Relaxed structures: Ag2Zn2Sn

In Ag2Zn2Sn, one Zn atom in 12 was replaced by Li or Au. All runs used one cell of 30 atoms, in which the atoms and the lattice relaxed.

Ag2Zn2Sn (P4/mbm), relaxed in r2SCAN:
{"group": "P4/mbm", "cell": {"a": 7.81, "c": 2.977}, "sites": [["Ag", "4g", 0.1761, 0.6761, 0], ["Sn", "2b", 0, 0, 0.5], ["Zn", "4h", 0.1188, 0.3812, 0.5]]}

Ag2Zn2Sn (P4/mbm), relaxed in PBEsol:
{"group": "P4/mbm", "cell": {"a": 7.736, "c": 2.952}, "sites": [["Ag", "4g", 0.1761, 0.6761, 0], ["Sn", "2b", 0, 0, 0.5], ["Zn", "4h", 0.1189, 0.3811, 0.5]]}

Ag2Zn2Sn (P4/mbm), relaxed in HSE06:
{"group": "P4/mbm", "cell": {"a": 7.885, "c": 3.005}, "sites": [["Ag", "4g", 0.1757, 0.6757, 0], ["Sn", "2b", 0, 0, 0.5], ["Zn", "4h", 0.1197, 0.3803, 0.5]]}

Li substituting for Zn in Ag2Zn2Sn (P4/mbm), 1 in 12, relaxed in r2SCAN:
{"group": "Amm2", "cell": {"a": 9.046, "b": 10.959, "c": 10.98}, "sites": [["Ag", "2b", 0.5, 0, 0.3048], ["Ag", "2b", 0.5, 0, 0.6804], ["Ag", "4c", 0.1681, 0, 0.3353], ["Ag", "4c", 0.1729, 0, 0.6644], ["Ag", "4e", 0.5, 0.1595, 0.0125], ["Ag", "8f", 0.1644, 0.18, 0.9998], ["Li", "2a", 0, 0, 0.8765], ["Sn", "4d", 0, 0.243, 0.7484], ["Sn", "8f", 0.3326, 0.2458, 0.752], ["Zn", "2a", 0, 0, 0.126], ["Zn", "4c", 0.3042, 0, 0.1197], ["Zn", "4c", 0.3253, 0, 0.8807], ["Zn", "4d", 0, 0.1195, 0.5008], ["Zn", "8f", 0.3502, 0.1227, 0.4954]]}

Li substituting for Zn in Ag2Zn2Sn (P4/mbm), 1 in 12, relaxed in PBEsol:
{"group": "Amm2", "cell": {"a": 8.96, "b": 10.85, "c": 10.882}, "sites": [["Ag", "2b", 0.5, 0, 0.3104], ["Ag", "2b", 0.5, 0, 0.6801], ["Ag", "4c", 0.1672, 0, 0.3324], ["Ag", "4c", 0.171, 0, 0.6666], ["Ag", "4e", 0.5, 0.1632, 0.0071], ["Ag", "8f", 0.1647, 0.1789, 0.001], ["Li", "2a", 0, 0, 0.8769], ["Sn", "4d", 0, 0.2447, 0.7511], ["Sn", "8f", 0.3328, 0.2476, 0.7507], ["Zn", "2a", 0, 0, 0.1235], ["Zn", "4c", 0.3122, 0, 0.1196], ["Zn", "4c", 0.3247, 0, 0.88], ["Zn", "4d", 0, 0.1198, 0.501], ["Zn", "8f", 0.3464, 0.1221, 0.4966]]}

Li substituting for Zn in Ag2Zn2Sn (P4/mbm), 1 in 12, relaxed in HSE06:
{"group": "Amm2", "cell": {"a": 9.104, "b": 11.055, "c": 11.111}, "sites": [["Ag", "2b", 0.5, 0, 0.3136], ["Ag", "2b", 0.5, 0, 0.6772], ["Ag", "4c", 0.1665, 0, 0.3314], ["Ag", "4c", 0.1696, 0, 0.6683], ["Ag", "4e", 0.5, 0.1664, 0.0071], ["Ag", "8f", 0.1646, 0.1766, 0.0005], ["Li", "2a", 0, 0, 0.8764], ["Sn", "4d", 0, 0.2447, 0.7507], ["Sn", "8f", 0.3328, 0.2467, 0.7505], ["Zn", "2a", 0, 0, 0.1238], ["Zn", "4c", 0.3166, 0, 0.1206], ["Zn", "4c", 0.3291, 0, 0.8797], ["Zn", "4d", 0, 0.1209, 0.501], ["Zn", "8f", 0.3428, 0.1226, 0.4968]]}

Au substituting for Zn in Ag2Zn2Sn (P4/mbm), 1 in 12, relaxed in r2SCAN:
{"group": "Amm2", "cell": {"a": 9.071, "b": 11.04, "c": 10.935}, "sites": [["Ag", "2b", 0.5, 0, 0.3116], ["Ag", "2b", 0.5, 0, 0.692], ["Ag", "4c", 0.1689, 0, 0.3321], ["Ag", "4c", 0.1769, 0, 0.6567], ["Ag", "4e", 0.5, 0.1537, 0.9972], ["Ag", "8f", 0.1697, 0.1861, 0.0076], ["Au", "2a", 0, 0, 0.878], ["Sn", "4d", 0, 0.2373, 0.7577], ["Sn", "8f", 0.3334, 0.2493, 0.2484], ["Zn", "2a", 0, 0, 0.124], ["Zn", "4c", 0.3034, 0, 0.8795], ["Zn", "4c", 0.3123, 0, 0.1201], ["Zn", "4d", 0, 0.1191, 0.4968], ["Zn", "8f", 0.3537, 0.1227, 0.4975]]}

Au substituting for Zn in Ag2Zn2Sn (P4/mbm), 1 in 12, relaxed in PBEsol:
{"group": "Amm2", "cell": {"a": 8.985, "b": 10.911, "c": 10.86}, "sites": [["Ag", "2b", 0.5, 0, 0.3144], ["Ag", "2b", 0.5, 0, 0.6904], ["Ag", "4c", 0.1686, 0, 0.33], ["Ag", "4c", 0.1754, 0, 0.6594], ["Ag", "4e", 0.5, 0.1583, 0.9957], ["Ag", "8f", 0.1696, 0.1847, 0.0074], ["Au", "2a", 0, 0, 0.878], ["Sn", "4d", 0, 0.2399, 0.7567], ["Sn", "8f", 0.3334, 0.249, 0.2486], ["Zn", "2a", 0, 0, 0.1231], ["Zn", "4c", 0.3067, 0, 0.8796], ["Zn", "4c", 0.3185, 0, 0.1199], ["Zn", "4d", 0, 0.1192, 0.4971], ["Zn", "8f", 0.3506, 0.1219, 0.4982]]}

Au substituting for Zn in Ag2Zn2Sn (P4/mbm), 1 in 12, relaxed in HSE06:
{"group": "Amm2", "cell": {"a": 9.125, "b": 11.129, "c": 11.072}, "sites": [["Ag", "2b", 0.5, 0, 0.3176], ["Ag", "2b", 0.5, 0, 0.6893], ["Ag", "4c", 0.1682, 0, 0.3279], ["Ag", "4c", 0.1732, 0, 0.6604], ["Ag", "4e", 0.5, 0.1607, 0.994], ["Ag", "8f", 0.1693, 0.1835, 0.0083], ["Au", "2a", 0, 0, 0.8796], ["Sn", "4d", 0, 0.2367, 0.7584], ["Sn", "8f", 0.3333, 0.2491, 0.2481], ["Zn", "2a", 0, 0, 0.1228], ["Zn", "4c", 0.3061, 0, 0.8791], ["Zn", "4c", 0.3234, 0, 0.1202], ["Zn", "4d", 0, 0.1198, 0.4957], ["Zn", "8f", 0.3478, 0.1222, 0.4985]]}
